Relaxed structures: Fe3Si

Films of Fe3Si with (110) faces were cut to different thicknesses. Each has the bulk's composition, and bare surfaces. The in-plane lattice was held at the bulk's, and all atoms relaxed.

The (110) surface of Fe3Si (Fm-3m), 7.8 Å film, spin-polarized, relaxed in PBEsol (GPAW):
16
Lattice="3.9291 0 0 0 5.5566 0 0 0 18.8712" pbc="T T F"
Fe 1.965 0 6.44
Si 1.965 2.778 6.436
Fe 0 1.427 6.517
Fe 0 4.13 6.517
Fe 1.965 1.379 8.417
Fe 1.965 4.178 8.417
Si 0 0 8.47
Fe 0 2.778 8.477
Fe 1.965 0 10.394
Si 1.965 2.778 10.401
Fe 0 1.399 10.454
Fe 0 4.157 10.454
Si 0 0 12.435
Fe 1.965 1.352 12.354
Fe 0 2.778 12.431
Fe 1.965 4.205 12.354
